Relaxed structures from a DFT study of interstitial K in ZrO2 (P42/nmc)

They can include metastable forms and reference structures, such as a clean host or a free molecule. Learned potentials proposed many of the starting structures, and made any amorphous part.

A periodic cell (KO40Zr20, charge -1, net moment 2 μB), relaxed in HSE06:
61
Lattice="3.6008 7.2017 -5.2272 3.6008 7.2017 5.2272 7.2017 -3.6008 -5.2272" pbc="T T T"
O 9.841 2.714 -8.083
O 8.104 4.546 -7.583
Zr 9.934 4.461 -6.575
Zr 6.342 4.53 -6.507
O 6.34 6.347 -5.595
O 6.26 2.699 -5.495
O 9.953 2.7 -5.497
O 13.444 9.833 -5.507
O 9.963 6.195 -5.449
O 4.51 4.482 -5.053
O 8.121 0.96 -4.996
O 8.091 4.437 -4.999
O 8.457 8.088 -4.868
O 11.62 8.089 -4.941
Zr 11.703 9.902 -3.97
Zr 7.998 -0.769 -3.908
Zr 4.519 2.733 -3.936
Zr 8.103 2.7 -3.879
Zr 4.367 6.198 -3.941
Zr 8.208 6.164 -3.909
Zr 11.674 6.319 -3.912
K 6.305 8.099 -3.926
Zr 8.238 10.008 -3.941
O 2.68 2.633 -2.96
O 6.289 5.947 -2.986
O 6.315 10.247 -2.976
O 9.916 2.614 -2.912
O 6.29 2.785 -2.909
O 9.966 9.887 -2.854
O 6.282 -0.906 -2.799
O 9.923 6.306 -2.799
O 4.399 4.443 -2.403
O 11.705 8.055 -2.354
O 8.208 11.759 -2.403
O 4.566 0.944 -2.331
O 8.035 0.962 -2.344
O 8.174 4.439 -2.345
O 4.55 8.067 -2.26
O 8.056 8.129 -2.256
Zr 2.7 0.898 -1.544
Zr 6.276 4.518 -1.426
Zr 6.333 11.689 -1.427
Zr 2.665 4.47 -1.278
Zr 9.873 8.139 -1.348
Zr 6.289 0.871 -1.197
Zr 9.919 4.53 -1.198
Zr 6.303 8.104 -1.081
O 2.68 2.653 -0.363
O 6.365 2.77 -0.28
O 6.349 6.24 -0.294
O 6.259 9.967 -0.289
O 9.847 6.406 -0.221
O 4.499 4.521 0.174
O 8.188 4.513 0.285
O 4.569 8.08 0.337
O 8.037 8.126 0.339
O 0.556 0.913 0.354
Zr 4.486 6.271 1.291
Zr 8.133 6.283 1.312
O 6.326 6.367 2.263
O 4.438 8.055 2.894

A periodic cell (KO40Zr20, charge +1), relaxed in DD-RSH-CAM:
61
Lattice="3.6008 7.2017 -5.2272 3.6008 7.2017 5.2272 7.2017 -3.6008 -5.2272" pbc="T T T"
O 9.827 2.67 -8.095
O 8.101 4.532 -7.587
Zr 9.928 4.435 -6.573
Zr 6.343 4.524 -6.52
O 6.335 6.368 -5.65
O 6.236 2.691 -5.523
O 9.949 2.679 -5.508
O 13.456 9.8 -5.508
O 9.939 6.164 -5.442
O 4.499 4.477 -5.06
O 8.095 0.948 -4.994
O 8.097 4.426 -4.996
O 11.576 8.083 -4.946
O 8.44 8.072 -4.822
Zr 4.538 2.719 -3.951
Zr 4.303 6.133 -3.954
Zr 11.692 9.888 -3.994
Zr 8.276 10.034 -3.974
Zr 7.95 -0.728 -3.913
Zr 8.103 2.689 -3.876
Zr 8.248 6.104 -3.902
Zr 11.668 6.323 -3.919
K 6.287 8.077 -3.937
O 6.282 5.916 -3.073
O 6.311 10.229 -3.056
O 2.684 2.584 -2.999
O 9.904 2.574 -2.914
O 6.298 2.802 -2.925
O 9.949 9.874 -2.882
O 6.293 -0.931 -2.811
O 9.911 6.282 -2.813
O 8.019 0.919 -2.357
O 4.376 4.441 -2.427
O 8.184 4.446 -2.358
O 11.689 8.018 -2.35
O 8.218 11.728 -2.432
O 4.583 0.935 -2.342
O 4.575 8.014 -2.221
O 8.01 8.089 -2.235
Zr 2.712 0.885 -1.625
Zr 6.273 4.507 -1.479
Zr 6.331 11.663 -1.473
Zr 9.853 8.13 -1.352
Zr 2.645 4.451 -1.294
Zr 6.28 0.851 -1.169
Zr 9.926 4.507 -1.168
Zr 6.293 8.085 -1.02
O 2.655 2.602 -0.412
O 6.331 2.765 -0.29
O 6.35 6.209 -0.316
O 6.24 9.961 -0.314
O 9.859 6.403 -0.215
O 4.486 4.495 0.169
O 8.207 4.486 0.273
O 8.005 8.104 0.346
O 0.526 0.895 0.433
O 4.596 8.068 0.362
Zr 8.137 6.25 1.299
Zr 4.465 6.253 1.282
O 6.321 6.381 2.226
O 4.431 8.027 2.908

A periodic cell (KO40Zr20, net moment 1 μB), relaxed in DD-RSH-CAM:
61
Lattice="3.6008 7.2017 -5.2272 3.6008 7.2017 5.2272 7.2017 -3.6008 -5.2272" pbc="T T T"
O 9.824 2.694 -8.09
O 8.09 4.54 -7.586
Zr 9.924 4.438 -6.588
Zr 6.338 4.516 -6.51
O 6.329 6.366 -5.652
O 6.231 2.679 -5.521
O 9.959 2.689 -5.51
O 13.439 9.803 -5.519
O 9.96 6.153 -5.434
O 4.511 4.476 -5.076
O 8.119 0.953 -5.001
O 8.078 4.42 -5.005
O 11.571 8.076 -4.933
O 8.454 8.062 -4.827
Zr 4.53 2.73 -3.961
Zr 4.322 6.156 -3.959
Zr 11.693 9.886 -3.988
Zr 8.258 10.007 -3.971
Zr 7.972 -0.75 -3.909
Zr 8.102 2.687 -3.882
Zr 8.222 6.121 -3.903
Zr 11.655 6.315 -3.908
K 6.29 8.08 -3.936
O 6.275 5.91 -3.063
O 2.681 2.565 -3.005
O 6.317 10.243 -3.05
O 9.909 2.567 -2.929
O 6.291 2.808 -2.94
O 9.957 9.854 -2.873
O 6.289 -0.942 -2.795
O 9.908 6.297 -2.798
O 4.368 4.423 -2.435
O 8.179 4.429 -2.35
O 11.7 8.013 -2.351
O 8.227 11.746 -2.44
O 4.586 0.932 -2.333
O 8.021 0.939 -2.349
O 4.577 8.03 -2.217
O 8.01 8.094 -2.229
Zr 2.707 0.884 -1.627
Zr 6.261 4.498 -1.485
Zr 6.341 11.67 -1.481
Zr 9.859 8.126 -1.364
Zr 2.65 4.454 -1.282
Zr 6.287 0.84 -1.161
Zr 9.916 4.519 -1.161
Zr 6.294 8.085 -1.017
O 2.664 2.6 -0.417
O 6.349 2.76 -0.299
O 6.343 6.203 -0.322
O 6.244 9.966 -0.319
O 9.84 6.412 -0.207
O 4.473 4.493 0.154
O 8.213 4.491 0.287
O 0.52 0.899 0.422
O 4.617 8.065 0.369
O 7.984 8.105 0.355
Zr 4.471 6.237 1.271
Zr 8.149 6.255 1.309
O 6.323 6.402 2.219
O 4.422 8.033 2.913

A periodic cell (KO40Zr20, charge -1), relaxed in DD-RSH-CAM:
61
Lattice="3.6008 7.2017 -5.2272 3.6008 7.2017 5.2272 7.2017 -3.6008 -5.2272" pbc="T T T"
O 9.831 2.737 -8.079
O 8.091 4.56 -7.574
Zr 9.935 4.459 -6.585
Zr 6.342 4.53 -6.496
O 6.331 6.382 -5.634
O 6.246 2.687 -5.505
O 9.966 2.712 -5.506
O 13.436 9.823 -5.522
O 9.981 6.169 -5.422
O 4.529 4.481 -5.076
O 8.142 0.971 -4.999
O 8.07 4.427 -5.001
O 11.583 8.091 -4.919
O 8.461 8.075 -4.815
Zr 4.533 2.751 -3.952
Zr 4.344 6.185 -3.959
Zr 11.704 9.902 -3.973
Zr 8.263 10.019 -3.958
Zr 7.986 -0.743 -3.892
Zr 8.103 2.699 -3.878
Zr 8.222 6.141 -3.892
Zr 11.656 6.332 -3.898
K 6.303 8.099 -3.925
O 2.681 2.58 -2.996
O 6.279 5.943 -3.037
O 6.327 10.255 -3.033
O 9.915 2.578 -2.932
O 6.292 2.822 -2.932
O 9.977 9.866 -2.851
O 6.283 -0.925 -2.776
O 9.925 6.326 -2.775
O 4.372 4.426 -2.43
O 8.235 11.777 -2.431
O 4.58 0.95 -2.311
O 8.025 0.97 -2.329
O 8.183 4.432 -2.331
O 11.717 8.042 -2.345
O 4.585 8.076 -2.218
O 8.02 8.124 -2.217
Zr 2.702 0.899 -1.607
Zr 6.263 4.52 -1.477
Zr 6.345 11.684 -1.477
Zr 9.87 8.14 -1.358
Zr 2.662 4.466 -1.267
Zr 6.286 0.858 -1.146
Zr 9.922 4.542 -1.147
Zr 6.302 8.102 -1.017
O 2.684 2.616 -0.404
O 6.372 2.779 -0.295
O 6.356 6.225 -0.314
O 6.252 9.98 -0.311
O 9.831 6.433 -0.194
O 4.479 4.521 0.152
O 8.225 4.511 0.307
O 0.549 0.924 0.409
O 4.624 8.081 0.374
O 7.984 8.124 0.374
Zr 4.473 6.253 1.275
Zr 8.153 6.27 1.327
O 6.326 6.422 2.229
O 4.426 8.05 2.915

A periodic cell (KO40Zr20, charge -1), relaxed in DD-RSH-CAM:
61
Lattice="3.6008 7.2017 -5.2272 3.6008 7.2017 5.2272 7.2017 -3.6008 -5.2272" pbc="T T T"
O 9.837 2.718 -8.095
O 8.098 4.552 -7.568
Zr 9.93 4.462 -6.578
Zr 6.343 4.526 -6.5
O 6.341 6.351 -5.603
O 6.253 2.694 -5.511
O 9.958 2.705 -5.513
O 9.965 6.19 -5.457
O 13.443 9.831 -5.52
O 8.124 0.964 -4.984
O 8.089 4.433 -4.985
O 4.511 4.482 -5.043
O 8.465 8.087 -4.856
O 11.607 8.09 -4.926
Zr 11.703 9.902 -3.974
Zr 7.993 -0.76 -3.908
Zr 4.522 2.736 -3.937
Zr 8.102 2.699 -3.878
Zr 4.36 6.191 -3.941
Zr 8.216 6.157 -3.911
Zr 11.67 6.321 -3.913
K 6.305 8.1 -3.926
Zr 8.243 10.013 -3.945
O 2.678 2.624 -2.972
O 6.29 5.939 -2.995
O 6.316 10.256 -2.987
O 9.915 2.601 -2.926
O 6.291 2.797 -2.924
O 9.968 9.884 -2.867
O 6.284 -0.908 -2.809
O 9.924 6.308 -2.808
O 4.392 4.441 -2.395
O 8.215 11.761 -2.396
O 4.569 0.947 -2.322
O 8.032 0.963 -2.33
O 8.176 4.438 -2.332
O 11.71 8.049 -2.339
O 4.554 8.066 -2.253
O 8.053 8.13 -2.249
Zr 2.703 0.899 -1.557
Zr 6.273 4.519 -1.438
Zr 9.878 8.139 -1.35
Zr 6.333 11.685 -1.438
Zr 2.664 4.473 -1.272
Zr 6.284 0.87 -1.186
Zr 9.922 4.531 -1.187
Zr 6.303 8.105 -1.067
O 2.677 2.648 -0.371
O 6.367 2.772 -0.293
O 6.353 6.237 -0.304
O 6.256 9.97 -0.298
O 9.845 6.411 -0.228
O 4.498 4.522 0.184
O 8.201 4.514 0.3
O 4.58 8.079 0.349
O 0.547 0.913 0.365
O 8.027 8.125 0.35
Zr 4.482 6.268 1.288
Zr 8.138 6.283 1.315
O 6.325 6.376 2.252
O 4.437 8.052 2.904
